Relaxed structures: Au2CdSiSe2Te2

In Au2CdSiSe2Te2, every Cd atom was replaced by Mg, Ca or Zn. Each began in the structure of Au2CdSiSe2Te2, and the atoms and the lattice relaxed within its symmetry.

Au2CdSiSe2Te2 (C2), relaxed in AM05 (SIESTA):
{"group": "C2", "cell": {"a": 12.698, "b": 5.992, "c": 6.343, "beta": 118.2}, "sites": [["Au", "4c", 0.2182, 0.909, 0.2584], ["Cd", "2a", 0, 0.5995, 0], ["Se", "4c", 0.1112, 0.2546, 0.3493], ["Si", "2b", 0, 0.0669, 0.5], ["Te", "4c", 0.1434, 0.7849, 0.8063]]}

Au2MgSiSe2Te2 (C2), relaxed in AM05 (SIESTA):
{"group": "C2", "cell": {"a": 13.642, "b": 5.102, "c": 6.808, "beta": 114.47}, "sites": [["Au", "4c", 0.1261, 0.9999, 0.1163], ["Mg", "2a", 0, 0.5034, 0], ["Se", "4c", 0.1159, 0.2821, 0.4037], ["Si", "2b", 0, 0.0232, 0.5], ["Te", "4c", 0.1398, 0.7364, 0.7996]]}

Au2ZnSiSe2Te2 (C2), relaxed in PBEsol (our DFT code) (doubtful):
{"group": "C2", "cell": {"a": 13.256, "b": 6.114, "c": 5.285, "beta": 110.09}, "sites": [["Au", "4c", 0.2411, 0.3899, 0.74], ["Se", "4c", 0.1081, 0.2732, 0.3086], ["Si", "2b", 0, 0.0896, 0.5], ["Te", "4c", 0.1238, 0.7892, 0.7937], ["Zn", "2a", 0, 0.5693, 0]]}

Au2ZnSiSe2Te2 (C2), relaxed in AM05 (SIESTA):
{"group": "C2", "cell": {"a": 13.419, "b": 6.178, "c": 5.201, "beta": 108.69}, "sites": [["Au", "4c", 0.2428, 0.3795, 0.7378], ["Se", "4c", 0.1073, 0.2749, 0.2981], ["Si", "2b", 0, 0.0927, 0.5], ["Te", "4c", 0.124, 0.7917, 0.7806], ["Zn", "2a", 0, 0.5786, 0]]}

Au2MgSiSe2Te2 (C2), held on the lattice of Au2CdSiSe2Te2, relaxed in PBEsol (our DFT code):
{"group": "C2", "cell": {"a": 12.551, "b": 5.998, "c": 6.257, "beta": 117.8}, "sites": [["Au", "4c", 0.2216, 0.9192, 0.2537], ["Mg", "2a", 0, 0.5687, 0], ["Se", "4c", 0.1152, 0.2572, 0.356], ["Si", "2b", 0, 0.0699, 0.5], ["Te", "4c", 0.1379, 0.786, 0.8091]]}

Au2MgSiSe2Te2 (C2), held on the lattice of Au2CdSiSe2Te2, relaxed in AM05 (SIESTA):
{"group": "C2", "cell": {"a": 12.702, "b": 5.986, "c": 6.346, "beta": 118.22}, "sites": [["Au", "4c", 0.211, 0.9145, 0.2521], ["Mg", "2a", 0, 0.585, 0], ["Se", "4c", 0.1121, 0.2602, 0.3559], ["Si", "2b", 0, 0.0649, 0.5], ["Te", "4c", 0.1416, 0.782, 0.8064]]}
